Computed properties of Ir3NiSi2 (P-4m2)

The starting structure is a calculated one from the Open Quantum Materials Database.

How was it computed?
r2SCAN: meta-GGA DFT (our DFT code), gave the structure
HSE06: hybrid DFT (our DFT code), relaxed for itself

Computing times, on virtual CPUs of a shared AMD EPYC server
Method | k-points | One run
r2SCAN (our DFT code) | 9×9×7 | 53 s on 1 CPU
r2SCAN (VASP) | 9×9×7 | not given
r2SCAN+rVV10 (VASP) | 9×9×7 | not given
SCAN+rVV10 (VASP) | 9×9×7 | not given
HSE06 (our DFT code) | 7×7×6 | 92 s on 2 CPUs
One run is the wall time to compute the 6-atom cell from scratch, at fixed geometry with those k-points, plus any analysis of its bands, orbitals and charges, which differs between methods.

The properties listed below are for a state with no moment on Ni. The plasma energy is the unscreened one, from the bands' slopes on the Fermi surface, which was sampled on a fine grid of its own, and not on the k-mesh. It is not the plasmon's energy, which is shifted by transitions between bands. Among metals that have been measured, Drude fits to optical data mostly come within 10% of such values for simple and noble metals. They are up to about 40% lower for transition metals and their compounds, and lower still for strongly correlated ones. The mean over directions is a root mean square. Spin-orbit coupling can matter with Ir: in tests on metals with 5d elements, it lowered the plasma energy by 5% typically and 17% at most. The product ρλ of resistivity and mean free path follows from the Fermi surface alone, which was sampled on a fine grid of its own, and not on the k-mesh. It assumes one mean free path λ for all electrons, and gives neither ρ nor λ by itself. The smaller it is, the less resistivity a thin film's or wire's surfaces add. As a guide to real films it is rough: among metals that have been measured, fits to resistivity against thickness match it for some, and are larger for most, at times tenfold. The mean over directions is a harmonic one. Spin-orbit coupling can matter with Ir: in tests on W and Pt, it raised ρλ by 10 to 25%. HSE06 tends to make a metal's bands too wide and its moments too large, so a GGA is often nearer to measurement.

What does the calculation predict?
Formation energy (eV/atom): r2SCAN gives −0.536, HSE06 gives −0.596
Volume per atom (Å³): r2SCAN gives 14.17, HSE06 gives 14.05
Drude plasma energy (mean over directions), in eV: r2SCAN gives 7.00
Resistivity times mean free path, ρλ (mean over directions), in 10⁻¹⁶ Ω m²: r2SCAN gives 7.86

It has no band gap in r2SCAN, and the states at the Fermi level are mainly Ir d. It has none in HSE06 either.

What is known of its stability?
At 0 K, PBEsol in our DFT code finds no imaginary vibration in a supercell of 108 atoms.

Where are the atoms?
The crystal is tetragonal (P-4m2). Its primitive cell in JSON:
{"lattice_angstrom": [[3.9144, 0.0, 0.0], [0.0, 3.9144, 0.0], [0.0, 0.0, 5.5505]], "species": ["Si", "Si", "Ni", "Ir", "Ir", "Ir"], "fractional": [[0.0, 0.5, 0.2485], [0.5, 0.0, 0.7515], [0.0, 0.0, 0.0], [0.5, 0.5, 0.0], [0.5, 0.5, 0.5], [0.0, 0.0, 0.5]]}